Relaxed structures: FeCo2Se4

In FeCo2Se4, every Se atom was replaced by S or Te. Each began in the structure of FeCo2Se4, and the atoms and the lattice relaxed within its symmetry.

FeCo2Se4 (C2/m), spin-polarized, relaxed in PBE (VASP):
{"group": "C2/m", "cell": {"a": 12.241, "b": 3.542, "c": 6.208, "beta": 120.05}, "sites": [["Co", "4i", 0.24, 0.5, 0.7229], ["Fe", "2a", 0, 0, 0], ["Se", "4i", 0.1274, 0, 0.455], ["Se", "4i", 0.1368, 0.5, 0.9726]]}

FeCo2S4 (C2/m), held on the lattice of FeCo2Se4, spin-polarized, relaxed in PBE (VASP):
{"group": "C2/m", "cell": {"a": 12.241, "b": 3.542, "c": 6.208, "beta": 120.07}, "sites": [["Co", "4i", 0.2411, 0.5, 0.7256], ["Fe", "2a", 0, 0, 0], ["S", "4i", 0.142, 0.5, 0.9829], ["S", "4i", 0.142, 0, 0.462]]}
